Relaxed structures: Pb3Hf2SnO9

In Pb3Hf2SnO9, every Pb atom was replaced by Ge, Sr, Cd or Ba. Each began in the structure of Pb3Hf2SnO9, and the atoms and the lattice relaxed within its symmetry.

Cd3Hf2SnO9 (P3m1), held on the lattice of Pb3Hf2SnO9, relaxed in PBEsol (VASP):
{"group": "P3m1", "cell": {"a": 5.8, "c": 7.203}, "sites": [["Cd", "1a", 0, 0, 0.583], ["Cd", "1b", "1/3", "2/3", 0.9145], ["Cd", "1c", "2/3", "1/3", 0.2505], ["Hf", "1a", 0, 0, 0.0096], ["Hf", "1c", "2/3", "1/3", 0.675], ["O", "3d", 0.1743, 0.3486, 0.1493], ["O", "3d", 0.3203, 0.1602, 0.8172], ["O", "3d", 0.5068, 0.0135, 0.4815], ["Sn", "1b", "1/3", "2/3", 0.339]]}
